Relaxed structures: CuZn2InSe4

In CuZn2InSe4, a fraction x of the Cu atoms was replaced by Ag. Every composition used one cell of 16 atoms with 2 of these sites, and the atoms and the lattice relaxed.

CuZn2InSe4 (Fmm2), relaxed in PBEsol (GPAW):
{"group": "Fmm2", "cell": {"a": 8.064, "b": 8.067, "c": 11.42}, "sites": [["Cu", "4a", 0, 0, 0.0001], ["In", "4a", 0, 0, 0.4999], ["Se", "8c", 0, 0.2345, 0.1284], ["Se", "8d", 0.2343, 0, 0.8716], ["Zn", "8b", 0.25, 0.25, 0.25]]}

CuZn2InSe4 (Fmm2), relaxed in r2SCAN (VASP):
{"group": "Fmm2", "cell": {"a": 8.115, "b": 8.119, "c": 11.492}, "sites": [["Cu", "4a", 0, 0, 0.9996], ["In", "4a", 0, 0, 0.5002], ["Se", "8c", 0, 0.2356, 0.1283], ["Se", "8d", 0.2358, 0, 0.8716], ["Zn", "8b", 0.25, 0.25, 0.2502]]}

CuZn2InSe4 (Fmm2), relaxed in PBE+D3 (CP2K):
{"group": "Fmm2", "cell": {"a": 8.13, "b": 8.134, "c": 11.51}, "sites": [["Cu", "4a", 0, 0, 0], ["In", "4a", 0, 0, 0.5], ["Se", "8c", 0, 0.2351, 0.1284], ["Se", "8d", 0.235, 0, 0.8716], ["Zn", "8b", 0.25, 0.25, 0.25]]}

CuAgZn4In2Se8 (Amm2), relaxed in r2SCAN (VASP):
{"group": "Amm2", "cell": {"a": 8.204, "b": 8.197, "c": 11.637}, "sites": [["Ag", "2a", 0, 0, 0.9997], ["Cu", "2b", 0.5, 0, 0.5004], ["In", "2a", 0, 0, 0.4998], ["In", "2b", 0.5, 0, 0.0001], ["Se", "4c", 0.2515, 0, 0.1359], ["Se", "4c", 0.2639, 0, 0.6277], ["Se", "4d", 0, 0.25, 0.3618], ["Se", "4e", 0.5, 0.2378, 0.3744], ["Zn", "8f", 0.2558, 0.2484, 0.7501]]}

CuAgZn4In2Se8 (Amm2), relaxed in PBE+D3 (CP2K):
{"group": "Amm2", "cell": {"a": 8.223, "b": 8.212, "c": 11.619}, "sites": [["Ag", "2a", 0, 0, 0], ["Cu", "2b", 0.5, 0, 0.5003], ["In", "2a", 0, 0, 0.5005], ["In", "2b", 0.5, 0, 0.9995], ["Se", "4c", 0.2502, 0, 0.1354], ["Se", "4c", 0.2648, 0, 0.6278], ["Se", "4d", 0, 0.2488, 0.8626], ["Se", "4e", 0.5, 0.2368, 0.3739], ["Zn", "8f", 0.2544, 0.2485, 0.7501]]}

AgZn2InSe4 (Fmm2), relaxed in PBEsol (GPAW):
{"group": "Fmm2", "cell": {"a": 8.228, "b": 8.231, "c": 11.66}, "sites": [["Ag", "4a", 0, 0, 0], ["In", "4a", 0, 0, 0.5], ["Se", "8c", 0, 0.2496, 0.1348], ["Se", "8d", 0.2495, 0, 0.8652], ["Zn", "8b", 0.25, 0.25, 0.25]]}

AgZn2InSe4 (Fmm2), relaxed in r2SCAN (VASP):
{"group": "Fmm2", "cell": {"a": 8.288, "b": 8.293, "c": 11.756}, "sites": [["Ag", "4a", 0, 0, 0], ["In", "4a", 0, 0, 0.5], ["Se", "8c", 0, 0.2481, 0.6351], ["Se", "8d", 0.248, 0, 0.3648], ["Zn", "8b", 0.25, 0.25, 0.2501]]}

AgZn2InSe4 (Fmm2), relaxed in PBE+D3 (CP2K):
{"group": "Fmm2", "cell": {"a": 8.304, "b": 8.308, "c": 11.706}, "sites": [["Ag", "4a", 0, 0, 0], ["In", "4a", 0, 0, 0.5], ["Se", "8c", 0, 0.2496, 0.6349], ["Se", "8d", 0.2496, 0, 0.365], ["Zn", "8b", 0.25, 0.25, 0.25]]}
